Sr3Al2O3Te3 (Imm2)

This crystal was modelled from Sr3Al2O3S3 (Imm2; itself made from Sr3Fe2O6 by substitution) by replacing S by Te.

Method
The geometry is from PBEsol (VASP, 520 eV cutoff) under symmetry constraints. Values from the machine-learned potential SevenNet-l3i5 follow a separate relaxation.

Computing times, on virtual CPUs of a shared server
Method | k-points | One run
PBEsol (VASP) | 9×9×9 | 3.9 min on 8 CPUs
SevenNet-l3i5 | n/a | under 1 s on 1 CPU
One run is the wall time to compute the 11-atom cell from scratch, at fixed geometry with those k-points, plus any analysis of its bands, orbitals and charges, which differs between methods.

An atom moved by 1.2 Å as the cell relaxed, so its bonds may not be those that it was built with. The cell's proportions changed by 39% as it relaxed. A machine-learned potential finds that this structure, once disturbed, distorts and gains at least 352 meV per atom. The density of states is a broadened average over interpolated bands, and can be 20% or more from the value at the Fermi level itself.

Structure
The crystal is orthorhombic (Imm2). Its primitive cell in extended XYZ format, in Å:
11
Lattice="0 -4.0478 0 -4.3437 0 0 2.1719 -2.0239 -15.0395" pbc="T T T"
O 0 -4.048 -5.556
O -2.172 -4.048 -3.893
O -2.172 -4.048 -13.654
Al 0 -4.048 -3.785
Al -2.172 -2.024 -13.064
Te -2.172 -2.024 -8.739
Te 0 -2.024 -2.117
Te 0 -2.024 -11.662
Sr 0 -4.048 -7.884
Sr -2.172 -2.024 -5.161
Sr 0 -4.048 -14.723

Stability
At 0 K, SevenNet-l3i5 finds it unstable, with imaginary vibration at the zone centre (down to 368i cm⁻¹).

Properties
Method | Formation energy (eV/atom) | Volume per atom (Å³) | Density of states within 0.4 eV of E_F (states/eV per atom)
PBEsol | −1.609 | 24.04 | 0.22
SevenNet-l3i5 | −1.631 | 26.39 | n/a

It has no band gap in PBEsol, and the states at the Fermi level are mainly Te p.